Relaxed structures: SrCO3

A uniaxial stress strained SrCO3 along [1-100]. Positive strain is tensile. Indices refer to the conventional cell of the ordered crystal (R3m). The atoms and the rest of the lattice relaxed, so that the only stress is the imposed one.

SrCO3 (R3m), relaxed in r2SCAN (our DFT code):
{"group": "R3m", "cell": {"a": 5.132, "c": 8.418}, "sites": [["C", "3a", 0, 0, 0.4408], ["O", "9b", 0.0442, 0.5221, 0.1035], ["Sr", "3a", 0, 0, 0.999]]}

SrCO3 (R3m), relaxed in r2SCAN+D3(BJ)-ATM (our DFT code):
{"group": "R3m", "cell": {"a": 5.124, "c": 8.331}, "sites": [["C", "3a", 0, 0, 0.4405], ["O", "9b", 0.0438, 0.5219, 0.1031], ["Sr", "3a", 0, 0, 0.0006]]}

SrCO3 (R3m), relaxed in HSE12s (our DFT code):
{"group": "R3m", "cell": {"a": 5.1, "c": 8.594}, "sites": [["C", "3a", 0, 0, 0.4418], ["O", "9b", 0.0456, 0.5228, 0.1048], ["Sr", "3a", 0, 0, 0.9943]]}

SrCO3 (R3m), relaxed in PBEsol+D3(BJ) (SIESTA):
{"group": "R3m", "cell": {"a": 5.091, "c": 8.036}, "sites": [["C", "3a", 0, 0, 0.4396], ["O", "9b", 0.0383, 0.5191, 0.1009], ["Sr", "3a", 0, 0, 0.008]]}

SrCO3 (R3m), -1% uniaxial strain along [1-100], relaxed in r2SCAN (our DFT code):
{"group": "Cm", "cell": {"a": 6.371, "b": 5.145, "c": 4.057, "beta": 106.28}, "sites": [["C", "2a", 0.441, 0, 0.5596], ["O", "2a", 0.0832, 0.5, 0.8548], ["O", "4b", 0.3639, 0.2163, 0.4174], ["Sr", "2a", 0.4986, 0.5, 0.0005]]}

SrCO3 (R3m), -1% uniaxial strain along [1-100], relaxed in PBEsol (our DFT code):
{"group": "Cm", "cell": {"a": 6.358, "b": 5.119, "c": 4.044, "beta": 106.5}, "sites": [["C", "2a", 0.4412, 0, 0.5593], ["O", "2a", 0.0845, 0.5, 0.857], ["O", "4b", 0.3635, 0.2181, 0.416], ["Sr", "2a", 0.4977, 0.5, 0.0014]]}

SrCO3 (R3m), -1% uniaxial strain along [1-100], relaxed in BEEF-vdW (VASP):
{"group": "Cm", "cell": {"a": 6.579, "b": 5.228, "c": 4.164, "beta": 107.39}, "sites": [["C", "2a", 0.4419, 0, 0.5586], ["O", "2a", 0.0836, 0.5, 0.8514], ["O", "4b", 0.3654, 0.2149, 0.4172], ["Sr", "2a", 0.4941, 0.5, 0.0052]]}

SrCO3 (R3m), -1% uniaxial strain along [1-100], relaxed in r2SCAN+D3(BJ)-ATM (our DFT code):
{"group": "Cm", "cell": {"a": 6.318, "b": 5.138, "c": 4.034, "beta": 105.82}, "sites": [["C", "2a", 0.4407, 0, 0.5599], ["O", "2a", 0.0829, 0.5, 0.8555], ["O", "4b", 0.3633, 0.2166, 0.4176], ["Sr", "2a", 0.0001, 0, 0.999]]}

SrCO3 (R3m), -1% uniaxial strain along [1-100], relaxed in HSE06 (our DFT code):
{"group": "Cm", "cell": {"a": 6.496, "b": 5.141, "c": 4.106, "beta": 107.66}, "sites": [["C", "2a", 0.4419, 0, 0.5585], ["O", "2a", 0.0839, 0.5, 0.8522], ["O", "4b", 0.3653, 0.2154, 0.4168], ["Sr", "2a", 0.4939, 0.5, 0.0053]]}

SrCO3 (R3m), -1% uniaxial strain along [1-100], relaxed in HSE12s (our DFT code):
{"group": "Cm", "cell": {"a": 6.462, "b": 5.114, "c": 4.084, "beta": 107.64}, "sites": [["C", "2a", 0.4419, 0, 0.5586], ["O", "2a", 0.0837, 0.5, 0.852], ["O", "4b", 0.3654, 0.2152, 0.4169], ["Sr", "2a", 0.4941, 0.5, 0.0051]]}

SrCO3 (R3m), -1% uniaxial strain along [1-100], relaxed in PBEsol+D3(BJ) (SIESTA):
{"group": "Cm", "cell": {"a": 6.145, "b": 5.1, "c": 3.959, "beta": 104.43}, "sites": [["C", "2a", 0.44, 0, 0.5607], ["O", "2a", 0.0835, 0.5, 0.8635], ["O", "4b", 0.36, 0.2209, 0.4167], ["Sr", "2a", 0.0069, 0, 0.992]]}

SrCO3 (R3m), +1% uniaxial strain along [1-100], relaxed in r2SCAN (our DFT code):
{"group": "Cm", "cell": {"a": 6.324, "b": 5.12, "c": 4.104, "beta": 104.93}, "sites": [["C", "2a", 0.4406, 0, 0.5589], ["O", "2a", 0.0797, 0.5, 0.8499], ["O", "4b", 0.3653, 0.2174, 0.4197], ["Sr", "2a", 0.4994, 0.5, 0.0013]]}

SrCO3 (R3m), +1% uniaxial strain along [1-100], relaxed in PBEsol (our DFT code):
{"group": "Cm", "cell": {"a": 6.314, "b": 5.093, "c": 4.09, "beta": 105.17}, "sites": [["C", "2a", 0.441, 0, 0.5586], ["O", "2a", 0.0812, 0.5, 0.852], ["O", "4b", 0.365, 0.2191, 0.4183], ["Sr", "2a", 0.4983, 0.5, 0.0023]]}

SrCO3 (R3m), +1% uniaxial strain along [1-100], relaxed in BEEF-vdW (VASP):
{"group": "Cm", "cell": {"a": 6.542, "b": 5.2, "c": 4.214, "beta": 106.14}, "sites": [["C", "2a", 0.4417, 0, 0.5579], ["O", "2a", 0.0799, 0.5, 0.847], ["O", "4b", 0.3672, 0.216, 0.4192], ["Sr", "2a", 0.4943, 0.5, 0.0062]]}

SrCO3 (R3m), +1% uniaxial strain along [1-100], relaxed in r2SCAN+D3(BJ)-ATM (our DFT code):
{"group": "Cm", "cell": {"a": 6.27, "b": 5.113, "c": 4.081, "beta": 104.46}, "sites": [["C", "2a", 0.4403, 0, 0.5592], ["O", "2a", 0.0794, 0.5, 0.8507], ["O", "4b", 0.3648, 0.2176, 0.42], ["Sr", "2a", 0.001, 0, 0.9998]]}

SrCO3 (R3m), +1% uniaxial strain along [1-100], relaxed in HSE06 (our DFT code):
{"group": "Cm", "cell": {"a": 6.459, "b": 5.113, "c": 4.153, "beta": 106.4}, "sites": [["C", "2a", 0.4417, 0, 0.5578], ["O", "2a", 0.0804, 0.5, 0.8475], ["O", "4b", 0.3671, 0.2165, 0.4189], ["Sr", "2a", 0.4942, 0.5, 0.0064]]}

SrCO3 (R3m), +1% uniaxial strain along [1-100], relaxed in HSE12s (our DFT code):
{"group": "Cm", "cell": {"a": 6.422, "b": 5.088, "c": 4.131, "beta": 106.36}, "sites": [["C", "2a", 0.4417, 0, 0.5579], ["O", "2a", 0.0802, 0.5, 0.8473], ["O", "4b", 0.367, 0.2163, 0.4191], ["Sr", "2a", 0.4944, 0.5, 0.0062]]}

SrCO3 (R3m), +1% uniaxial strain along [1-100], relaxed in PBEsol+D3(BJ) (SIESTA):
{"group": "Cm", "cell": {"a": 6.08, "b": 5.082, "c": 3.996, "beta": 102.8}, "sites": [["C", "2a", 0.4394, 0, 0.56], ["O", "2a", 0.08, 0.5, 0.8583], ["O", "4b", 0.361, 0.2217, 0.4195], ["Sr", "2a", 0.009, 0, 0.9922]]}

SrCO3 (R3m), +2% uniaxial strain along [1-100], relaxed in r2SCAN (our DFT code):
{"group": "Cm", "cell": {"a": 6.304, "b": 5.11, "c": 4.126, "beta": 104.25}, "sites": [["C", "2a", 0.4405, 0, 0.5586], ["O", "2a", 0.078, 0.5, 0.8477], ["O", "4b", 0.3662, 0.2178, 0.4208], ["Sr", "2a", 0.4995, 0.5, 0.0017]]}

SrCO3 (R3m), +2% uniaxial strain along [1-100], relaxed in PBEsol (our DFT code):
{"group": "Cm", "cell": {"a": 6.295, "b": 5.083, "c": 4.113, "beta": 104.5}, "sites": [["C", "2a", 0.4409, 0, 0.5583], ["O", "2a", 0.0795, 0.5, 0.8497], ["O", "4b", 0.3659, 0.2196, 0.4195], ["Sr", "2a", 0.4983, 0.5, 0.0027]]}

SrCO3 (R3m), +2% uniaxial strain along [1-100], relaxed in BEEF-vdW (VASP):
{"group": "Cm", "cell": {"a": 6.529, "b": 5.188, "c": 4.236, "beta": 105.52}, "sites": [["C", "2a", 0.4417, 0, 0.5576], ["O", "2a", 0.0782, 0.5, 0.8449], ["O", "4b", 0.3682, 0.2165, 0.4203], ["Sr", "2a", 0.4941, 0.5, 0.0065]]}

SrCO3 (R3m), +2% uniaxial strain along [1-100], relaxed in r2SCAN+D3(BJ)-ATM (our DFT code):
{"group": "Cm", "cell": {"a": 6.249, "b": 5.103, "c": 4.103, "beta": 103.78}, "sites": [["C", "2a", 0.4402, 0, 0.5589], ["O", "2a", 0.0777, 0.5, 0.8484], ["O", "4b", 0.3656, 0.218, 0.4211], ["Sr", "2a", 0.0013, 0, 0.0001]]}

SrCO3 (R3m), +2% uniaxial strain along [1-100], relaxed in HSE06 (our DFT code):
{"group": "Cm", "cell": {"a": 6.444, "b": 5.102, "c": 4.175, "beta": 105.75}, "sites": [["C", "2a", 0.4417, 0, 0.5576], ["O", "2a", 0.0787, 0.5, 0.8453], ["O", "4b", 0.368, 0.217, 0.42], ["Sr", "2a", 0.494, 0.5, 0.0067]]}

SrCO3 (R3m), +2% uniaxial strain along [1-100], relaxed in HSE12s (our DFT code):
{"group": "Cm", "cell": {"a": 6.406, "b": 5.076, "c": 4.153, "beta": 105.72}, "sites": [["C", "2a", 0.4417, 0, 0.5576], ["O", "2a", 0.0785, 0.5, 0.845], ["O", "4b", 0.368, 0.2167, 0.4202], ["Sr", "2a", 0.4943, 0.5, 0.0065]]}

SrCO3 (R3m), +2% uniaxial strain along [1-100], relaxed in PBEsol+D3(BJ) (SIESTA):
{"group": "Cm", "cell": {"a": 6.051, "b": 5.073, "c": 4.016, "beta": 102.02}, "sites": [["C", "2a", 0.4391, 0, 0.5598], ["O", "2a", 0.078, 0.5, 0.8561], ["O", "4b", 0.3617, 0.2221, 0.4208], ["Sr", "2a", 0.0098, 0, 0.9922]]}

SrCO3 (R3m), +2% uniaxial strain along [1-100], other dimensions held, relaxed in r2SCAN (our DFT code):
{"group": "Cm", "cell": {"a": 6.374, "b": 5.132, "c": 4.124, "beta": 104.57}, "sites": [["C", "2a", 0.441, 0, 0.5586], ["O", "2a", 0.0792, 0.5, 0.8469], ["O", "4b", 0.3663, 0.2169, 0.4208], ["Sr", "2a", 0.4976, 0.5, 0.0024]]}

SrCO3 (R3m), +2% uniaxial strain along [1-100], other dimensions held, relaxed in PBEsol (our DFT code):
{"group": "Cm", "cell": {"a": 6.362, "b": 5.105, "c": 4.111, "beta": 104.8}, "sites": [["C", "2a", 0.4413, 0, 0.5583], ["O", "2a", 0.0806, 0.5, 0.8491], ["O", "4b", 0.366, 0.2187, 0.4195], ["Sr", "2a", 0.4964, 0.5, 0.0033]]}

SrCO3 (R3m), +2% uniaxial strain along [1-100], other dimensions held, relaxed in BEEF-vdW (VASP):
{"group": "Cm", "cell": {"a": 6.587, "b": 5.213, "c": 4.233, "beta": 105.73}, "sites": [["C", "2a", 0.4421, 0, 0.5576], ["O", "2a", 0.0792, 0.5, 0.8444], ["O", "4b", 0.3684, 0.2156, 0.4204], ["Sr", "2a", 0.4924, 0.5, 0.0069]]}

SrCO3 (R3m), +2% uniaxial strain along [1-100], other dimensions held, relaxed in r2SCAN+D3(BJ)-ATM (our DFT code):
{"group": "Cm", "cell": {"a": 6.321, "b": 5.124, "c": 4.101, "beta": 104.1}, "sites": [["C", "2a", 0.4406, 0, 0.5589], ["O", "2a", 0.0789, 0.5, 0.8476], ["O", "4b", 0.3658, 0.2172, 0.4211], ["Sr", "2a", 0.4993, 0.5, 0.0009]]}

SrCO3 (R3m), +2% uniaxial strain along [1-100], other dimensions held, relaxed in HSE06 (our DFT code):
{"group": "Cm", "cell": {"a": 6.503, "b": 5.126, "c": 4.172, "beta": 105.99}, "sites": [["C", "2a", 0.4421, 0, 0.5576], ["O", "2a", 0.0797, 0.5, 0.8448], ["O", "4b", 0.3682, 0.2161, 0.42], ["Sr", "2a", 0.4922, 0.5, 0.0071]]}

SrCO3 (R3m), +2% uniaxial strain along [1-100], other dimensions held, relaxed in HSE12s (our DFT code):
{"group": "Cm", "cell": {"a": 6.468, "b": 5.1, "c": 4.15, "beta": 105.97}, "sites": [["C", "2a", 0.4421, 0, 0.5577], ["O", "2a", 0.0795, 0.5, 0.8445], ["O", "4b", 0.3682, 0.2158, 0.4203], ["Sr", "2a", 0.4925, 0.5, 0.0069]]}

SrCO3 (R3m), +2% uniaxial strain along [1-100], other dimensions held, relaxed in PBEsol+D3(BJ) (SIESTA):
{"group": "Cm", "cell": {"a": 6.138, "b": 5.091, "c": 4.02, "beta": 102.54}, "sites": [["C", "2a", 0.4397, 0, 0.5596], ["O", "2a", 0.0797, 0.5, 0.8549], ["O", "4b", 0.3619, 0.2214, 0.4205], ["Sr", "2a", 0.0072, 0, 0.9941]]}
